Crystal record: La2FeCdO6 (R-3)

This crystal was modelled from La2FeZnO6 (R-3) by replacing Zn by Cd.

VASP relaxed the cell in r2SCAN, with PBE PAW potentials (O, Fe, Cd, La), a 520 eV cutoff, Gaussian smearing of 0.1 eV. A copy was also relaxed with PBEsol (VASP).

Computing times, on virtual CPUs of a shared Intel Xeon server
Method | k-points | One run
r2SCAN (VASP) | 7×7×7 | 4.2 min on 16 CPUs
PBEsol (VASP) | 7×7×7 | 2.4 min on 6 CPUs
HSE06 (VASP) | 6×6×6 | 57 min on 16 CPUs
One run is the wall time to compute the 10-atom cell from scratch, at fixed geometry with those k-points, plus any analysis of its bands, orbitals and charges, which differs between methods. HSE06 (VASP) takes its exact exchange from every second k-point along each axis.

A machine-learned potential finds that this structure, once disturbed, distorts and gains at least 6 meV per atom. r2SCAN tends to overstate a metal's moments. r2SCAN often misses the gap of magnetic compounds like this one. The density of states is a broadened average over interpolated bands, and can be 20% or more from the value at the Fermi level itself. The spins were started parallel, and another order may lie lower. A review of the runs doubts the spin moment per atom, band gap and formation energy from HSE06 (VASP), as the run may have ended in a false, metastable or unconverged electronic or spin state.

The crystal is trigonal (R-3). Its primitive cell in JSON:
{"lattice_angstrom": [[2.9034, 1.6763, 4.4918], [-2.9034, 1.6763, 4.4918], [0.0, -3.3526, 4.4918]], "species": ["O", "O", "O", "O", "O", "O", "Fe", "Cd", "La", "La"], "fractional": [[0.2847, 0.6396, 0.8226], [0.7153, 0.3604, 0.1774], [0.8226, 0.2847, 0.6396], [0.1774, 0.7153, 0.3604], [0.6396, 0.8226, 0.2847], [0.3604, 0.1774, 0.7153], [0.5, 0.5, 0.5], [0.0, 0.0, 0.0], [0.2573, 0.2573, 0.2573], [0.7427, 0.7427, 0.7427]]}

Method | Formation energy (eV/atom) | Spin moment per atom (μB) | Volume per atom (Å³) | Density of states at E_F (states/eV per atom)
r2SCAN | −2.588 | 0.40 | 13.12 | 0.17
PBEsol | n/a | 0.20 | n/a | 0.60

It has no band gap in r2SCAN, and the states at the Fermi level are mainly O p and Fe d. PBEsol+DMFT in the program w2dynamics has no result, as its Monte Carlo chains stayed in different states.

At 0 K, the machine-learned potential PET-OMat-S finds it unstable against strain.